Relaxed structures: Li3Fe3TeO8

A uniaxial stress strained Li3Fe3TeO8 along [0001]. Positive strain is tensile. Indices refer to the conventional cell of the ordered crystal (R-3m). On the cubic axes of the simpler crystal in which Li and Fe aren't told apart, [0001] is of the type <111>. The atoms and the rest of the lattice relaxed, so that the only stress is the imposed one.

Li3Fe3TeO8 (R-3m), spin-polarized, relaxed in PBEsol (VASP):
{"group": "R-3m", "cell": {"a": 6.042, "c": 14.662}, "sites": [["Fe", "9e", 0, 0.5, 0], ["Li", "9d", 0, 0.5, 0.5], ["O", "6c", 0, 0, 0.2596], ["O", "18h", 0.0253, 0.5127, 0.7423], ["Te", "3a", 0, 0, 0]]}

Li3Fe3TeO8 (R-3m), -0.8% uniaxial strain along [0001], spin-polarized, relaxed in PBEsol (VASP):
{"group": "R-3m", "cell": {"a": 6.048, "c": 14.545}, "sites": [["Fe", "9e", 0, 0.5, 0], ["Li", "9d", 0, 0.5, 0.5], ["O", "6c", 0, 0, 0.2595], ["O", "18h", 0.0254, 0.5127, 0.7427], ["Te", "3a", 0, 0, 0]]}

Li3Fe3TeO8 (R-3m), +0.8% uniaxial strain along [0001], spin-polarized, relaxed in PBEsol (VASP):
{"group": "R-3m", "cell": {"a": 6.036, "c": 14.779}, "sites": [["Fe", "9e", 0, 0.5, 0], ["Li", "9d", 0, 0.5, 0.5], ["O", "6c", 0, 0, 0.2597], ["O", "18h", 0.0253, 0.5126, 0.7418], ["Te", "3a", 0, 0, 0]]}

Li3Fe3TeO8 (R-3m), +1.6% uniaxial strain along [0001], spin-polarized, relaxed in PBEsol (VASP):
{"group": "R-3m", "cell": {"a": 6.031, "c": 14.896}, "sites": [["Fe", "9e", 0, 0.5, 0], ["Li", "9d", 0, 0.5, 0.5], ["O", "6c", 0, 0, 0.2598], ["O", "18h", 0.0252, 0.5126, 0.7414], ["Te", "3a", 0, 0, 0]]}

Li3Fe3TeO8 (R-3m), +1.6% uniaxial strain along [0001], other dimensions held, spin-polarized, relaxed in PBEsol (VASP):
{"group": "R-3m", "cell": {"a": 6.042, "c": 14.896}, "sites": [["Fe", "9e", 0, 0.5, 0], ["Li", "9d", 0, 0.5, 0.5], ["O", "6c", 0, 0, 0.2601], ["O", "18h", 0.0255, 0.5127, 0.7413], ["Te", "3a", 0, 0, 0]]}
